Relaxed structures from a DFT study of Mo on Zr's site in ZrO2 (Pca21)

They can include metastable forms and reference structures, such as a clean host or a free molecule. Learned potentials proposed many of the starting structures, and made any amorphous part.

A periodic cell (MoO64Zr31, charge +2), relaxed in r2SCAN:
96
Lattice="10.5722 0 0 5.2861 -10.1442 0 5.2861 0 -10.1948" pbc="T T T"
Zr 16.033 -8.964 -10.185
Zr 13.39 -6.251 -10.179
Zr 8.131 -1.227 -10.159
Zr 18.589 -6.243 -10.14
O 20.077 -9.895 -9.009
O 14.693 -9.974 -8.905
O 11.997 -5.272 -8.903
O 17.276 -5.238 -8.912
O 9.359 -4.893 -8.913
O 14.632 -4.887 -8.919
O 6.734 -0.159 -8.946
O 12.07 -0.147 -8.894
O 11.225 -8.004 -8.527
O 16.567 -7.918 -8.392
O 13.91 -7.264 -8.366
O 6.014 -2.867 -8.386
O 11.295 -2.869 -8.398
O 8.657 -2.184 -8.36
O 13.943 -2.144 -8.382
O 8.627 -7.237 -8.349
Zr 13.087 -8.975 -7.656
Zr 5.154 -1.187 -7.651
Zr 18.327 -8.909 -7.603
Zr 10.413 -6.25 -7.639
Zr 15.684 -6.246 -7.626
Zr 7.775 -3.88 -7.632
Zr 13.053 -3.864 -7.65
Zr 10.451 -1.184 -7.617
O 9.145 -9.957 -6.409
O 14.429 -9.946 -6.361
O 6.501 -5.246 -6.369
O 11.784 -5.239 -6.366
O 9.157 -4.89 -6.373
O 14.418 -4.881 -6.366
O 6.515 -0.177 -6.384
O 11.78 -0.162 -6.326
O 12.464 -7.916 -5.906
O 7.195 -7.937 -5.813
O 9.844 -7.276 -5.848
O 15.138 -7.258 -5.808
O 7.22 -2.876 -5.825
O 12.496 -2.854 -5.849
O 4.58 -2.174 -5.837
O 9.862 -2.184 -5.816
Zr 10.733 -8.964 -5.11
Zr 16.006 -8.947 -5.061
Zr 13.359 -6.253 -5.107
Zr 8.094 -6.243 -5.107
Zr 5.44 -3.866 -5.108
Zr 10.739 -3.88 -5.094
Zr 8.088 -1.177 -5.102
Zr 13.376 -1.173 -5.099
O 14.632 -9.966 -3.805
O 9.349 -9.945 -3.824
O 6.697 -5.264 -3.822
O 12.006 -5.256 -3.81
O 9.351 -4.89 -3.821
O 14.639 -4.873 -3.827
O 6.703 -0.185 -3.828
O 12.009 -0.194 -3.754
O 11.301 -7.937 -3.305
O 8.633 -7.262 -3.27
O 13.956 -7.275 -3.268
O 6.003 -2.889 -3.271
O 11.295 -2.886 -3.273
O 3.363 -2.206 -3.297
O 8.642 -2.191 -3.265
O 6.012 -7.947 -3.245
Zr 13.044 -8.956 -2.559
Zr 10.412 -6.253 -2.554
Zr 5.144 -6.221 -2.626
Zr 7.77 -3.891 -2.553
Zr 5.115 -1.194 -2.56
Zr 10.392 -1.203 -2.56
Zr 7.786 -8.944 -2.541
Zr 13.061 -3.895 -2.545
O 9.109 -10.006 -1.264
O 6.497 -5.329 -1.26
O 11.768 -5.249 -1.254
O 3.859 -5.029 -1.263
O 9.142 -4.894 -1.267
O 6.503 -0.192 -1.264
O 14.459 -9.917 -1.237
O 1.084 -0.084 -1.185
O 9.822 -7.306 -0.752
O 1.922 -2.856 -0.75
O 4.569 -2.251 -0.753
O 12.525 -7.934 -0.739
O 7.227 -2.907 -0.723
O 9.853 -2.184 -0.742
O 7.18 -8.047 -0.606
O 4.659 -7.508 -0.633
Mo 5.467 -8.973 -0.005
Zr 5.457 -3.917 0
Zr 10.716 -3.876 -0.007
Zr 8.088 -1.198 -0.013

A periodic cell (MoO64Zr31, atomic moments summing to 1.8 μB), relaxed in r2SCAN:
96
Lattice="10.5722 0 0 5.2861 -10.1442 0 5.2861 0 -10.1948" pbc="T T T"
Mo 10.779 -8.979 -10.166
Zr 18.678 -6.285 -10.18
Zr 10.739 -3.887 -10.191
O 14.634 -9.959 -8.918
O 19.933 -9.911 -8.939
O 12.004 -5.254 -8.908
O 17.287 -5.26 -8.915
O 9.365 -4.883 -8.903
O 14.64 -4.885 -8.912
O 6.683 -0.185 -8.925
O 11.998 -0.187 -8.917
O 11.279 -7.953 -8.484
O 16.563 -7.952 -8.379
O 13.92 -7.266 -8.375
O 5.995 -2.88 -8.37
O 11.281 -2.88 -8.364
O 8.633 -2.185 -8.368
O 13.924 -2.169 -8.371
O 8.627 -7.241 -8.335
Zr 13.053 -8.964 -7.659
Zr 18.34 -8.958 -7.652
Zr 10.415 -6.257 -7.65
Zr 5.119 -1.172 -7.663
Zr 15.696 -6.254 -7.648
Zr 7.764 -3.891 -7.645
Zr 13.056 -3.88 -7.645
Zr 10.414 -1.181 -7.645
O 9.143 -9.962 -6.375
O 14.423 -9.956 -6.373
O 6.497 -5.258 -6.363
O 11.785 -5.251 -6.366
O 9.146 -4.888 -6.363
O 14.427 -4.886 -6.36
O 6.501 -0.183 -6.374
O 11.788 -0.186 -6.361
O 12.485 -7.933 -5.872
O 7.219 -7.952 -5.826
O 9.865 -7.268 -5.832
O 15.142 -7.27 -5.832
O 7.224 -2.886 -5.815
O 12.508 -2.878 -5.821
O 4.58 -2.19 -5.824
O 9.866 -2.188 -5.822
Zr 10.734 -8.96 -5.097
Zr 16.022 -8.958 -5.101
Zr 8.09 -6.257 -5.097
Zr 13.378 -6.257 -5.101
Zr 5.445 -3.888 -5.09
Zr 10.736 -3.885 -5.093
Zr 8.093 -1.186 -5.098
Zr 13.382 -1.186 -5.095
O 9.361 -9.961 -3.821
O 14.649 -9.962 -3.82
O 6.721 -5.258 -3.81
O 12.007 -5.258 -3.818
O 9.363 -4.887 -3.814
O 14.654 -4.899 -3.804
O 6.721 -0.18 -3.822
O 12.005 -0.192 -3.797
O 6.004 -7.943 -3.303
O 11.295 -7.949 -3.284
O 8.644 -7.268 -3.276
O 13.932 -7.273 -3.281
O 6.004 -2.877 -3.272
O 11.29 -2.881 -3.267
O 3.362 -2.201 -3.275
O 8.646 -2.186 -3.265
Zr 10.414 -6.259 -2.55
Zr 5.126 -1.184 -2.553
Zr 13.071 -8.962 -2.544
Zr 7.754 -8.949 -2.542
Zr 5.134 -6.28 -2.526
Zr 7.772 -3.886 -2.543
Zr 13.06 -3.899 -2.546
Zr 10.418 -1.175 -2.54
O 9.142 -9.969 -1.272
O 14.467 -9.939 -1.262
O 6.501 -5.255 -1.262
O 11.786 -5.263 -1.267
O 3.861 -4.923 -1.254
O 9.143 -4.893 -1.264
O 6.514 -0.191 -1.273
O 1.204 -0.159 -1.228
O 7.178 -7.951 -0.74
O 12.49 -7.957 -0.726
O 4.574 -7.333 -0.694
O 9.839 -7.28 -0.734
O 1.934 -2.88 -0.731
O 7.222 -2.876 -0.717
O 4.573 -2.2 -0.73
O 9.863 -2.195 -0.726
Zr 10.732 -8.966 -0.006
Zr 8.077 -6.263 0
Zr 10.735 -3.894 0
Zr 2.807 -1.191 0.001
Zr 8.109 -1.169 -0.007

A periodic cell (MoO64Zr31, charge -2, atomic moments summing to 1.9 μB), relaxed in r2SCAN:
96
Lattice="10.5722 0 0 5.2861 -10.1442 0 5.2861 0 -10.1948" pbc="T T T"
Zr 18.717 -6.304 -10.191
Mo 11.105 -8.876 -9.933
O 14.636 -9.981 -8.97
O 19.946 -9.943 -8.964
O 11.981 -5.284 -8.902
O 17.281 -5.285 -8.922
O 9.345 -4.859 -8.911
O 14.631 -4.866 -8.913
O 6.674 -0.359 -8.855
O 11.993 -0.19 -8.939
O 16.554 -7.977 -8.361
O 13.923 -7.231 -8.386
O 11.288 -2.891 -8.374
O 8.642 -2.206 -8.381
O 13.911 -2.187 -8.35
O 8.602 -7.214 -8.318
O 5.968 -2.934 -8.342
O 11.164 -7.981 -8.059
Zr 18.373 -8.97 -7.699
Zr 12.992 -8.948 -7.705
Zr 15.695 -6.261 -7.663
Zr 7.748 -3.887 -7.659
Zr 5.1 -1.177 -7.674
Zr 10.401 -1.181 -7.683
Zr 10.378 -6.206 -7.599
Zr 13.051 -3.896 -7.644
O 9.159 -9.95 -6.391
O 14.453 -9.972 -6.426
O 6.492 -5.271 -6.359
O 14.432 -4.884 -6.358
O 6.506 -0.199 -6.354
O 11.817 -0.21 -6.407
O 11.789 -5.244 -6.341
O 9.129 -4.87 -6.349
O 9.876 -2.191 -5.85
O 7.244 -7.975 -5.841
O 15.154 -7.265 -5.841
O 7.223 -2.888 -5.818
O 12.512 -2.886 -5.813
O 4.576 -2.195 -5.803
O 12.54 -7.964 -5.739
O 9.867 -7.218 -5.741
Zr 16.022 -8.979 -5.17
Zr 10.753 -8.943 -5.121
Zr 8.074 -6.268 -5.088
Zr 13.402 -6.262 -5.07
Zr 5.449 -3.898 -5.083
Zr 10.732 -3.866 -5.069
Zr 8.099 -1.17 -5.133
Zr 13.387 -1.183 -5.121
O 9.349 -9.956 -3.853
O 14.645 -9.944 -3.877
O 11.979 -0.205 -3.853
O 12.013 -5.256 -3.808
O 6.738 -5.243 -3.803
O 9.369 -4.889 -3.811
O 14.671 -4.906 -3.792
O 6.711 -0.201 -3.823
O 5.988 -7.948 -3.375
O 11.26 -7.968 -3.253
O 8.636 -7.256 -3.27
O 5.993 -2.87 -3.272
O 11.279 -2.884 -3.251
O 3.341 -2.189 -3.278
O 8.658 -2.21 -3.333
O 13.924 -7.255 -3.226
Zr 7.73 -8.96 -2.597
Zr 13.053 -8.981 -2.557
Zr 10.413 -6.259 -2.556
Zr 7.776 -3.866 -2.554
Zr 5.115 -1.168 -2.571
Zr 5.155 -6.331 -2.466
Zr 13.062 -3.893 -2.535
Zr 10.399 -1.143 -2.526
O 14.286 -10.12 -1.408
O 9.125 -9.928 -1.306
O 11.799 -5.27 -1.275
O 6.503 -5.201 -1.263
O 3.862 -4.894 -1.255
O 9.148 -4.878 -1.274
O 1.229 -0.17 -1.285
O 6.432 -0.174 -1.274
O 7.232 -7.825 -0.911
O 12.523 -7.98 -0.707
O 4.641 -7.262 -0.657
O 9.886 -7.235 -0.71
O 1.94 -2.891 -0.716
O 7.214 -2.858 -0.734
O 4.558 -2.187 -0.745
O 9.873 -2.219 -0.72
Zr 10.717 -8.952 -0.018
Zr 8.092 -6.242 -0.01
Zr 5.437 -3.87 -0.007
Zr 10.748 -3.899 -0.004
Zr 8.101 -1.16 -0.017
Zr 2.785 -1.147 -0.032

A periodic cell (MoO64Zr31, charge -4), relaxed in r2SCAN:
96
Lattice="10.5722 0 0 5.2861 -10.1442 0 5.2861 0 -10.1948" pbc="T T T"
Zr 13.23 -6.477 -10.029
Mo 11.334 -8.739 -9.883
O 14.673 -9.991 -8.962
O 19.923 -9.948 -8.955
O 11.991 -0.189 -8.954
O 17.276 -5.27 -8.911
O 9.331 -4.857 -8.925
O 14.624 -4.881 -8.89
O 11.957 -5.243 -8.849
O 6.672 -0.341 -8.849
O 16.542 -7.973 -8.355
O 11.296 -2.884 -8.362
O 8.64 -2.203 -8.378
O 8.595 -7.202 -8.31
O 5.968 -2.923 -8.335
O 13.917 -2.196 -8.345
O 13.903 -7.172 -8.143
O 11.081 -8.12 -7.811
Zr 18.389 -8.978 -7.724
Zr 12.982 -8.941 -7.675
Zr 7.759 -3.872 -7.664
Zr 5.099 -1.154 -7.683
Zr 10.403 -1.194 -7.688
Zr 10.404 -6.249 -7.621
Zr 15.714 -6.239 -7.639
Zr 13.074 -3.915 -7.642
O 9.168 -9.954 -6.396
O 14.474 -9.993 -6.426
O 9.158 -4.882 -6.372
O 11.843 -0.229 -6.44
O 6.514 -5.273 -6.338
O 11.825 -5.289 -6.322
O 14.462 -4.862 -6.328
O 6.53 -0.236 -6.337
O 7.271 -7.99 -5.862
O 15.194 -7.246 -5.8
O 7.242 -2.907 -5.805
O 12.519 -2.909 -5.809
O 4.591 -2.204 -5.802
O 9.886 -2.212 -5.839
O 9.888 -7.191 -5.7
O 12.594 -8.007 -5.609
Zr 16.027 -8.994 -5.211
Zr 10.769 -8.931 -5.139
Zr 8.089 -6.272 -5.092
Zr 10.746 -3.902 -5.074
Zr 8.107 -1.186 -5.121
Zr 13.402 -1.203 -5.147
Zr 13.44 -6.257 -5.035
Zr 5.463 -3.907 -5.048
O 9.358 -9.975 -3.888
O 14.649 -9.955 -3.888
O 11.97 -0.237 -3.903
O 12.024 -5.263 -3.781
O 6.776 -5.246 -3.775
O 9.379 -4.906 -3.818
O 14.702 -4.929 -3.77
O 6.711 -0.205 -3.821
O 5.979 -7.965 -3.474
O 8.649 -7.286 -3.313
O 5.987 -2.867 -3.261
O 11.262 -2.892 -3.263
O 3.337 -2.198 -3.298
O 8.637 -2.225 -3.315
O 11.234 -7.98 -3.204
O 13.94 -7.254 -3.178
Zr 7.713 -8.991 -2.669
Zr 13.041 -8.972 -2.569
Zr 5.112 -1.167 -2.575
Zr 10.362 -6.262 -2.513
Zr 7.788 -3.894 -2.493
Zr 13.052 -3.879 -2.51
Zr 10.394 -1.147 -2.531
Zr 5.215 -6.404 -2.398
O 14.277 -10.113 -1.422
O 9.135 -9.877 -1.349
O 11.788 -5.288 -1.254
O 3.842 -4.874 -1.252
O 9.163 -4.87 -1.278
O 1.204 -0.152 -1.344
O 6.434 -0.177 -1.282
O 7.071 -7.706 -1.204
O 6.455 -5.154 -1.221
O 4.541 -2.158 -0.76
O 12.504 -7.978 -0.695
O 1.9 -2.861 -0.736
O 7.204 -2.832 -0.714
O 9.863 -2.211 -0.714
O 9.808 -7.261 -0.649
O 4.594 -7.237 -0.64
Zr 10.714 -8.961 -0.029
Zr 13.424 -6.283 -0.003
Zr 10.716 -3.917 -0.004
Zr 5.41 -3.838 0
Zr 8.115 -1.141 -0.017
Zr 2.742 -1.032 -0.036

A periodic cell (MoO64Zr31, charge -3, atomic moments summing to 1 μB), relaxed in r2SCAN:
96
Lattice="10.5722 0 0 5.2861 -10.1442 0 5.2861 0 -10.1948" pbc="T T T"
Zr 10.711 -3.855 -10.189
Zr 13.219 -6.439 -10.052
Mo 11.217 -8.661 -9.888
O 14.637 -9.97 -8.963
O 19.946 -9.911 -8.971
O 17.276 -5.267 -8.911
O 9.335 -4.858 -8.924
O 14.623 -4.873 -8.887
O 6.689 -0.261 -8.891
O 11.989 -0.183 -8.947
O 11.967 -5.213 -8.843
O 16.542 -7.971 -8.356
O 5.984 -2.899 -8.352
O 11.296 -2.867 -8.363
O 8.635 -2.193 -8.386
O 8.605 -7.205 -8.321
O 13.924 -2.167 -8.341
O 13.888 -7.175 -8.178
O 11.107 -8.128 -7.838
Zr 13.011 -8.953 -7.654
Zr 18.388 -8.97 -7.715
Zr 7.76 -3.881 -7.659
Zr 10.405 -1.182 -7.685
Zr 5.119 -1.135 -7.702
Zr 10.416 -6.248 -7.625
Zr 15.706 -6.242 -7.64
Zr 13.076 -3.888 -7.63
O 9.175 -9.955 -6.399
O 14.473 -9.986 -6.416
O 9.159 -4.888 -6.372
O 11.839 -0.224 -6.427
O 6.511 -5.27 -6.345
O 11.82 -5.278 -6.324
O 14.458 -4.865 -6.33
O 6.54 -0.245 -6.348
O 7.266 -7.987 -5.856
O 15.183 -7.255 -5.81
O 7.246 -2.911 -5.805
O 12.52 -2.904 -5.797
O 4.596 -2.2 -5.814
O 9.886 -2.21 -5.848
O 9.886 -7.207 -5.715
O 12.588 -8.014 -5.642
Zr 16.032 -8.991 -5.189
Zr 10.766 -8.94 -5.136
Zr 8.092 -6.274 -5.091
Zr 13.424 -6.26 -5.052
Zr 5.461 -3.899 -5.06
Zr 10.743 -3.897 -5.07
Zr 8.115 -1.194 -5.11
Zr 13.409 -1.2 -5.142
O 9.363 -9.977 -3.874
O 14.654 -9.96 -3.877
O 11.977 -0.239 -3.88
O 6.763 -5.253 -3.779
O 12.017 -5.268 -3.788
O 9.376 -4.908 -3.812
O 14.691 -4.925 -3.78
O 6.715 -0.209 -3.82
O 5.978 -7.964 -3.445
O 8.641 -7.285 -3.302
O 5.995 -2.872 -3.262
O 3.345 -2.204 -3.291
O 8.654 -2.228 -3.308
O 11.237 -7.983 -3.217
O 13.928 -7.254 -3.202
O 11.267 -2.893 -3.249
Zr 7.721 -8.998 -2.656
Zr 13.045 -8.972 -2.563
Zr 5.119 -1.176 -2.573
Zr 10.361 -6.274 -2.511
Zr 7.788 -3.899 -2.5
Zr 13.053 -3.896 -2.53
Zr 10.403 -1.143 -2.511
Zr 5.189 -6.37 -2.444
O 14.282 -10.113 -1.413
O 9.112 -9.924 -1.318
O 11.78 -5.284 -1.255
O 3.84 -4.88 -1.255
O 9.14 -4.89 -1.263
O 6.431 -0.178 -1.28
O 1.234 -0.141 -1.294
O 6.458 -5.184 -1.22
O 7.099 -7.762 -1.143
O 12.494 -7.97 -0.704
O 4.583 -7.256 -0.676
O 9.797 -7.274 -0.655
O 1.919 -2.881 -0.725
O 7.21 -2.838 -0.717
O 4.547 -2.173 -0.745
O 9.87 -2.213 -0.708
Zr 10.714 -8.96 -0.024
Zr 13.413 -6.281 -0.005
Zr 10.705 -3.925 0
Zr 2.761 -1.133 -0.045
Zr 8.112 -1.142 -0.013

A periodic cell (MoO64Zr31, charge -1, atomic moments summing to 2.8 μB), relaxed in r2SCAN:
96
Lattice="10.5722 0 0 5.2861 -10.1442 0 5.2861 0 -10.1948" pbc="T T T"
Mo 10.91 -8.88 -10.019
O 19.928 -9.942 -8.954
O 14.633 -9.956 -8.932
O 11.991 -5.265 -8.91
O 17.283 -5.268 -8.917
O 9.35 -4.862 -8.914
O 14.637 -4.876 -8.915
O 6.722 -0.197 -8.891
O 11.99 -0.188 -8.93
O 16.562 -7.96 -8.367
O 13.918 -7.258 -8.376
O 5.992 -2.883 -8.372
O 11.286 -2.882 -8.381
O 8.632 -2.182 -8.372
O 13.92 -2.178 -8.352
O 8.624 -7.228 -8.334
O 11.258 -7.951 -8.201
Zr 18.357 -8.965 -7.684
Zr 15.702 -6.255 -7.656
Zr 7.757 -3.885 -7.657
Zr 5.118 -1.163 -7.679
Zr 10.41 -1.183 -7.67
Zr 13.067 -8.952 -7.628
Zr 10.392 -6.216 -7.621
Zr 13.054 -3.884 -7.644
O 14.446 -9.962 -6.386
O 9.156 -9.949 -6.384
O 6.495 -5.261 -6.366
O 11.788 -5.247 -6.353
O 9.134 -4.878 -6.358
O 14.432 -4.883 -6.364
O 6.51 -0.196 -6.364
O 11.804 -0.195 -6.39
O 7.236 -7.964 -5.831
O 12.534 -7.971 -5.773
O 15.153 -7.265 -5.836
O 9.874 -7.24 -5.775
O 7.222 -2.889 -5.821
O 12.51 -2.882 -5.818
O 4.582 -2.184 -5.823
O 9.871 -2.191 -5.846
Zr 10.741 -8.957 -5.106
Zr 16.031 -8.969 -5.127
Zr 8.084 -6.267 -5.088
Zr 13.39 -6.255 -5.086
Zr 5.446 -3.887 -5.095
Zr 10.732 -3.871 -5.076
Zr 8.097 -1.188 -5.109
Zr 13.384 -1.182 -5.114
O 14.648 -9.952 -3.856
O 9.348 -9.956 -3.833
O 6.721 -5.251 -3.816
O 12.006 -5.26 -3.817
O 9.364 -4.898 -3.818
O 14.651 -4.897 -3.809
O 6.711 -0.202 -3.821
O 11.991 -0.19 -3.842
O 11.264 -7.967 -3.265
O 5.998 -7.95 -3.313
O 8.624 -7.261 -3.251
O 13.919 -7.261 -3.262
O 5.99 -2.881 -3.273
O 11.278 -2.886 -3.258
O 3.346 -2.193 -3.281
O 8.649 -2.219 -3.323
Zr 7.736 -8.973 -2.551
Zr 13.058 -8.979 -2.552
Zr 10.414 -6.266 -2.555
Zr 7.773 -3.882 -2.561
Zr 5.117 -1.179 -2.562
Zr 5.126 -6.297 -2.512
Zr 13.053 -3.892 -2.548
Zr 10.4 -1.154 -2.527
O 14.308 -10.098 -1.376
O 9.136 -9.95 -1.28
O 11.799 -5.272 -1.276
O 6.511 -5.249 -1.269
O 3.865 -4.891 -1.265
O 9.152 -4.879 -1.276
O 1.232 -0.214 -1.292
O 6.445 -0.182 -1.272
O 12.508 -7.973 -0.715
O 7.251 -7.925 -0.74
O 4.588 -7.268 -0.71
O 9.876 -7.243 -0.715
O 1.945 -2.901 -0.715
O 7.213 -2.878 -0.739
O 4.563 -2.193 -0.732
O 9.866 -2.219 -0.719
Zr 10.723 -8.955 -0.013
Zr 13.409 -6.292 -0.003
Zr 8.095 -6.234 -0.012
Zr 5.446 -3.885 -0.013
Zr 10.745 -3.899 -0.011
Zr 2.787 -1.173 -0.026
Zr 8.091 -1.173 -0.017

A periodic cell (MoO64Zr31, charge +1, atomic moments summing to 0.9 μB), relaxed in r2SCAN:
96
Lattice="10.5722 0 0 5.2861 -10.1442 0 5.2861 0 -10.1948" pbc="T T T"
Zr 16.023 -8.963 -10.192
Zr 18.642 -6.268 -10.172
Zr 13.381 -6.246 -10.191
Zr 8.108 -1.205 -10.175
O 14.662 -9.968 -8.908
O 19.996 -9.886 -8.949
O 11.998 -5.27 -8.905
O 17.285 -5.251 -8.922
O 9.366 -4.887 -8.912
O 14.636 -4.887 -8.919
O 6.703 -0.18 -8.941
O 12.032 -0.168 -8.904
O 11.222 -8.011 -8.513
O 16.565 -7.937 -8.387
O 13.903 -7.271 -8.38
O 8.627 -7.236 -8.352
O 6.003 -2.875 -8.381
O 11.288 -2.875 -8.381
O 8.646 -2.187 -8.371
O 13.932 -2.157 -8.376
Zr 13.07 -8.981 -7.659
Zr 5.134 -1.172 -7.664
Zr 18.344 -8.938 -7.634
Zr 10.407 -6.251 -7.645
Zr 15.69 -6.254 -7.642
Zr 7.767 -3.887 -7.643
Zr 13.053 -3.872 -7.649
Zr 10.433 -1.184 -7.63
O 9.143 -9.961 -6.381
O 14.423 -9.953 -6.363
O 6.495 -5.253 -6.37
O 11.781 -5.243 -6.369
O 9.15 -4.894 -6.374
O 14.42 -4.886 -6.366
O 6.507 -0.181 -6.379
O 11.784 -0.173 -6.343
O 12.469 -7.92 -5.905
O 7.209 -7.944 -5.821
O 9.851 -7.274 -5.845
O 15.136 -7.269 -5.831
O 7.225 -2.883 -5.821
O 12.502 -2.866 -5.838
O 4.58 -2.185 -5.833
O 9.862 -2.188 -5.822
Zr 10.734 -8.961 -5.105
Zr 16.015 -8.952 -5.082
Zr 8.087 -6.25 -5.102
Zr 13.368 -6.257 -5.109
Zr 5.443 -3.877 -5.101
Zr 10.736 -3.882 -5.095
Zr 8.09 -1.185 -5.096
Zr 13.382 -1.183 -5.097
O 9.36 -9.95 -3.817
O 14.646 -9.963 -3.804
O 6.709 -5.26 -3.816
O 12.007 -5.254 -3.819
O 9.357 -4.886 -3.82
O 14.648 -4.887 -3.817
O 6.718 -0.175 -3.823
O 12.014 -0.194 -3.774
O 6.012 -7.944 -3.279
O 11.3 -7.937 -3.301
O 8.637 -7.259 -3.271
O 13.941 -7.273 -3.291
O 6.008 -2.878 -3.274
O 11.294 -2.878 -3.276
O 3.368 -2.204 -3.288
O 8.646 -2.183 -3.26
Zr 5.139 -6.252 -2.574
Zr 10.415 -6.252 -2.554
Zr 13.062 -3.895 -2.551
Zr 5.125 -1.186 -2.554
Zr 13.06 -8.951 -2.548
Zr 7.777 -8.95 -2.546
Zr 7.771 -3.884 -2.548
Zr 10.41 -1.188 -2.544
O 9.124 -9.986 -1.265
O 6.506 -5.28 -1.264
O 11.78 -5.252 -1.264
O 3.861 -4.964 -1.261
O 9.148 -4.886 -1.266
O 6.512 -0.187 -1.267
O 14.473 -9.903 -1.23
O 1.14 -0.086 -1.218
O 1.925 -2.856 -0.752
O 7.158 -7.991 -0.67
O 12.485 -7.936 -0.739
O 4.591 -7.412 -0.717
O 9.82 -7.293 -0.748
O 7.231 -2.882 -0.716
O 4.573 -2.22 -0.741
O 9.863 -2.181 -0.731
Mo 5.481 -8.941 -0.003
Zr 5.458 -3.895 0.001
Zr 10.73 -3.882 -0.005
Zr 8.109 -1.17 -0.003

A periodic cell (MoO64Zr31, charge -4), relaxed in r2SCAN:
96
Lattice="10.5722 0 0 5.2861 -10.1442 0 5.2861 0 -10.1948" pbc="T T T"
Zr 19.035 -6.501 -10.057
Zr 13.218 -6.396 -10.063
Mo 10.963 -8.453 -9.762
O 14.597 -9.937 -8.973
O 17.291 -5.281 -8.971
O 11.943 -0.202 -8.952
O 19.841 -9.841 -8.942
O 12.008 -5.143 -8.882
O 9.365 -4.852 -8.904
O 14.641 -4.855 -8.901
O 6.64 -0.168 -8.933
O 5.994 -2.867 -8.355
O 11.294 -2.843 -8.371
O 8.621 -2.177 -8.378
O 13.937 -2.131 -8.367
O 16.506 -8.001 -8.323
O 13.875 -7.156 -8.181
O 8.485 -7.119 -7.995
Zr 18.321 -8.993 -7.655
O 11.055 -8.232 -7.699
Zr 15.736 -6.221 -7.681
Zr 7.759 -3.914 -7.707
Zr 13.092 -3.852 -7.654
Zr 10.377 -1.169 -7.7
Zr 5.123 -1.087 -7.724
Zr 13.009 -8.936 -7.646
Zr 10.442 -6.281 -7.619
O 9.172 -9.951 -6.375
O 14.47 -9.967 -6.413
O 6.534 -5.26 -6.388
O 11.86 -5.266 -6.368
O 9.189 -4.852 -6.372
O 14.49 -4.837 -6.372
O 6.556 -0.269 -6.354
O 11.824 -0.217 -6.426
O 7.266 -8.019 -5.77
O 15.212 -7.214 -5.807
O 7.257 -2.912 -5.817
O 12.528 -2.889 -5.817
O 4.596 -2.177 -5.832
O 9.898 -2.184 -5.837
O 12.61 -8.019 -5.641
O 9.943 -7.162 -5.606
Zr 16.023 -8.972 -5.166
Zr 10.782 -8.947 -5.134
Zr 8.12 -6.274 -5.126
Zr 13.42 -6.235 -5.115
Zr 5.476 -3.859 -5.118
Zr 10.751 -3.898 -5.092
Zr 8.118 -1.194 -5.116
Zr 13.402 -1.194 -5.109
O 9.373 -9.966 -3.862
O 14.652 -9.949 -3.867
O 11.974 -0.203 -3.898
O 12.012 -5.267 -3.84
O 6.744 -5.247 -3.835
O 9.362 -4.879 -3.816
O 14.653 -4.862 -3.826
O 6.731 -0.185 -3.821
O 5.983 -7.954 -3.409
O 8.601 -7.254 -3.265
O 13.909 -7.227 -3.291
O 5.984 -2.87 -3.283
O 11.283 -2.883 -3.277
O 3.335 -2.193 -3.272
O 8.642 -2.229 -3.317
O 11.244 -7.991 -3.169
Zr 7.702 -8.979 -2.604
Zr 13.077 -8.939 -2.559
Zr 5.161 -6.274 -2.612
Zr 5.118 -1.166 -2.568
Zr 10.353 -6.263 -2.527
Zr 7.785 -3.904 -2.529
Zr 13.036 -3.929 -2.503
Zr 10.411 -1.155 -2.521
O 14.294 -10.123 -1.408
O 11.681 -5.188 -1.359
O 1.307 -0.292 -1.367
O 9.145 -9.923 -1.311
O 6.44 -5.225 -1.268
O 9.072 -4.91 -1.26
O 6.452 -0.166 -1.285
O 3.858 -4.945 -1.242
O 7.154 -7.893 -0.968
O 4.627 -7.428 -0.998
O 1.954 -2.91 -0.691
O 7.196 -2.841 -0.742
O 4.549 -2.176 -0.746
O 9.863 -2.222 -0.719
O 12.555 -7.984 -0.628
O 9.823 -7.254 -0.638
Zr 2.739 -1.121 -0.056
Zr 10.717 -8.954 -0.028
Zr 5.433 -3.864 -0.012
Zr 10.723 -3.938 -0.017
Zr 8.093 -1.14 -0.029
